Monoclinic C2H9N4S4P from first principles

This crystal was built from C2H9N4O4P (Cc) by replacing O by S.

Structure relaxed by rVV10 in our DFT code. Also run on that structure: the hybrid HSE06+D3(BJ) (VASP).

Computing times, on virtual CPUs of a shared Intel Xeon server
Method | k-points | One run
rVV10 (our DFT code) | 5×5×1 | 2.5 min on 1 CPU
mBEEF (VASP) | 5×5×1 | not given
HISS (our DFT code) | 3×3×1 | 1.7 min on 2 CPUs
HSE06+D3(BJ) (VASP) | 3×3×1 | not given
One run is the wall time to compute the 40-atom cell from scratch, at fixed geometry with those k-points, plus any analysis of its bands, orbitals and charges, which differs between methods. Semilocal runs correct the energies, forces and stresses of HISS (our DFT code) and HSE06+D3(BJ) (VASP) for a coarse k-mesh, and a single run's time leaves them out.

An atom moved by 1.0 Å as the cell relaxed, so its bonds may not be those that it was built with. The formation energy's elemental references include diamond-cubic C, orthorhombic P and the S8 molecule. The HSE06+D3(BJ) k-mesh is coarse, which can put its gap about 0.05 eV off.

Property | rVV10 | HSE06+D3(BJ)
Band gap (eV) | 2.79 | 3.98
Formation energy (eV/atom) | −0.243 | n/a
Volume per atom (Å³) | 12.89 | n/a
Harmonic-mean electron mass (m_e) | 2.762 | 2.609

In rVV10 the gap is direct; the valence edge is mainly S p; the conduction edge is mainly C p and N p.

data_C2H9N4S4P
_symmetry_space_group_name_H-M 'Cc'
_symmetry_Int_Tables_number 9
_cell_length_a 7.683
_cell_length_b 7.41
_cell_length_c 18.164
_cell_angle_alpha 90
_cell_angle_beta 94.1
_cell_angle_gamma 90
loop_
_atom_site_label
_atom_site_fract_x
_atom_site_fract_y
_atom_site_fract_z
H1 0.3592 0.0451 0.0225
H2 0.3951 0.4366 0.2586
H3 0.4195 0.5591 0.341
H4 0.1963 0.1431 0.3905
H5 0.3816 0.0933 0.3383
H6 0.1188 0.124 0.6946
H7 0.0308 0.2991 0.1368
H8 0.3042 0.2311 0.6187
H9 0.2003 0.5135 0.4613
C1 0.1483 0.0073 0.2929
C2 0.3867 0.0929 0.7152
N1 0.4761 0.4962 0.2984
N2 0.2492 0.0902 0.3444
N3 0.2134 0.0715 0.7319
N4 0.4066 0.1873 0.6539
S1 0.0624 0.4888 0.2669
S2 0.3295 0.338 0.1213
S3 0.1517 0.2362 0.5038
S4 0.2237 0.6863 0.4339
P1 0.3992 0.2323 0.0262